Relaxed structures: Sr2AuAs

In Sr2AuAs, every As atom was replaced by P or Sb. Each began in the structure of Sr2AuAs, and the atoms and the lattice relaxed within its symmetry.

Sr2AuAs (R-3m), relaxed in PBEsol (VASP):
{"group": "R-3m", "cell": {"a": 4.639, "c": 19.887}, "sites": [["As", "3b", 0, 0, 0.5], ["Au", "3a", 0, 0, 0], ["Sr", "6c", 0, 0, 0.2429]]}

Sr2AuAs (R-3m), relaxed in TPSS (VASP):
{"group": "R-3m", "cell": {"a": 4.692, "c": 20.447}, "sites": [["As", "3b", 0, 0, 0.5], ["Au", "3a", 0, 0, 0], ["Sr", "6c", 0, 0, 0.2417]]}

Sr2AuP (R-3m), relaxed in PBEsol (VASP):
{"group": "R-3m", "cell": {"a": 4.483, "c": 20.813}, "sites": [["Au", "3a", 0, 0, 0], ["P", "3b", 0, 0, 0.5], ["Sr", "6c", 0, 0, 0.2395]]}

Sr2AuP (R-3m), relaxed in TPSS (VASP):
{"group": "R-3m", "cell": {"a": 4.524, "c": 21.507}, "sites": [["Au", "3a", 0, 0, 0], ["P", "3b", 0, 0, 0.5], ["Sr", "6c", 0, 0, 0.2383]]}

Sr2AuSb (Fm-3m), relaxed in TPSS (VASP):
{"group": "Fm-3m", "cell": {"a": 7.893}, "sites": [["Au", "4a", 0, 0, 0], ["Sb", "4b", 0, 0, 0.5], ["Sr", "8c", 0.25, 0.25, 0.25]]}

Sr2AuSb (R-3m), held on the lattice of Sr2AuAs, relaxed in r2SCAN (VASP):
{"group": "R-3m", "cell": {"a": 4.631, "c": 21.015}, "sites": [["Au", "3a", 0, 0, 0], ["Sb", "3b", 0, 0, 0.5], ["Sr", "6c", 0, 0, 0.2485]]}

Sr2AuSb (R-3m), held on the lattice of Sr2AuAs, relaxed in PBEsol (VASP):
{"group": "R-3m", "cell": {"a": 4.639, "c": 19.889}, "sites": [["Au", "3a", 0, 0, 0], ["Sb", "3b", 0, 0, 0.5], ["Sr", "6c", 0, 0, 0.251]]}

Sr2AuSb (R-3m), held on the lattice of Sr2AuAs, relaxed in TPSS (VASP):
{"group": "R-3m", "cell": {"a": 4.685, "c": 20.543}, "sites": [["Au", "3a", 0, 0, 0], ["Sb", "3b", 0, 0, 0.5], ["Sr", "6c", 0, 0, 0.2495]]}
